Relaxed structures: CdZn2S3

Biaxial strain was applied to CdZn2S3 in the (100) plane. Positive strain is tensile. Indices refer to the conventional cell of the ordered crystal (Imm2). The atoms and the rest of the lattice relaxed, so that the only stress is the imposed one.

CdZn2S3 (Imm2), relaxed in PBE (VASP):
{"group": "Imm2", "cell": {"a": 3.943, "b": 11.884, "c": 5.629}, "sites": [["Cd", "2a", 0, 0, 0.0032], ["S", "2b", 0, 0.5, 0.217], ["S", "4d", 0, 0.1764, 0.2649], ["Zn", "4d", 0, 0.3305, 0]]}

CdZn2S3 (Imm2), relaxed in PBEsol (CP2K):
{"group": "Imm2", "cell": {"a": 3.887, "b": 11.742, "c": 5.567}, "sites": [["Cd", "2a", 0, 0, 0.9959], ["S", "2b", 0, 0.5, 0.7853], ["S", "4d", 0, 0.1772, 0.7343], ["Zn", "4d", 0, 0.3304, 0.0001]]}

CdZn2S3 (Imm2), -0.5% biaxial strain in the (100) plane, relaxed in PBE (VASP):
{"group": "Imm2", "cell": {"a": 3.958, "b": 11.824, "c": 5.6}, "sites": [["Cd", "2a", 0, 0, 0.9977], ["S", "2b", 0, 0.5, 0.7825], ["S", "4d", 0, 0.1764, 0.7342], ["Zn", "4d", 0, 0.3304, 0.0007]]}

CdZn2S3 (Imm2), -0.5% biaxial strain in the (100) plane, relaxed in PBEsol (CP2K):
{"group": "Imm2", "cell": {"a": 3.903, "b": 11.686, "c": 5.54}, "sites": [["Cd", "2a", 0, 0, 0.997], ["S", "2b", 0, 0.5, 0.7846], ["S", "4d", 0, 0.1771, 0.7334], ["Zn", "4d", 0, 0.3304, 0.0007]]}

CdZn2S3 (Imm2), +0.5% biaxial strain in the (100) plane, relaxed in PBE (VASP):
{"group": "Imm2", "cell": {"a": 3.927, "b": 11.943, "c": 5.657}, "sites": [["Cd", "2a", 0, 0, 0.0041], ["S", "2b", 0, 0.5, 0.2164], ["S", "4d", 0, 0.1764, 0.264], ["Zn", "4d", 0, 0.3306, 0.0007]]}

CdZn2S3 (Imm2), +0.5% biaxial strain in the (100) plane, relaxed in PBEsol (CP2K):
{"group": "Imm2", "cell": {"a": 3.871, "b": 11.803, "c": 5.595}, "sites": [["Cd", "2a", 0, 0, 0.9948], ["S", "2b", 0, 0.5, 0.7858], ["S", "4d", 0, 0.1772, 0.7352], ["Zn", "4d", 0, 0.3305, 0.9995]]}

CdZn2S3 (Imm2), +1% biaxial strain in the (100) plane, relaxed in PBE (VASP):
{"group": "Imm2", "cell": {"a": 3.912, "b": 12.003, "c": 5.685}, "sites": [["Cd", "2a", 0, 0, 0.9951], ["S", "2b", 0, 0.5, 0.7842], ["S", "4d", 0, 0.1764, 0.7367], ["Zn", "4d", 0, 0.3306, 0.9986]]}

CdZn2S3 (Imm2), +1% biaxial strain in the (100) plane, relaxed in PBEsol (CP2K):
{"group": "Imm2", "cell": {"a": 3.855, "b": 11.862, "c": 5.623}, "sites": [["Cd", "2a", 0, 0, 0.0064], ["S", "2b", 0, 0.5, 0.2137], ["S", "4d", 0, 0.1772, 0.264], ["Zn", "4d", 0, 0.3307, 0.001]]}

CdZn2S3 (Imm2), +1% biaxial strain in the (100) plane, other dimensions held, relaxed in PBE (VASP):
{"group": "Imm2", "cell": {"a": 3.943, "b": 12.003, "c": 5.685}, "sites": [["Cd", "2a", 0, 0, 0.9962], ["S", "2b", 0, 0.5, 0.7835], ["S", "4d", 0, 0.1763, 0.7361], ["Zn", "4d", 0, 0.3306, 0.9991]]}

CdZn2S3 (Imm2), +1% biaxial strain in the (100) plane, other dimensions held, relaxed in PBEsol (CP2K):
{"group": "Imm2", "cell": {"a": 3.887, "b": 11.862, "c": 5.623}, "sites": [["Cd", "2a", 0, 0, 0.9951], ["S", "2b", 0, 0.5, 0.7857], ["S", "4d", 0, 0.1771, 0.7352], ["Zn", "4d", 0, 0.3305, 0.9994]]}
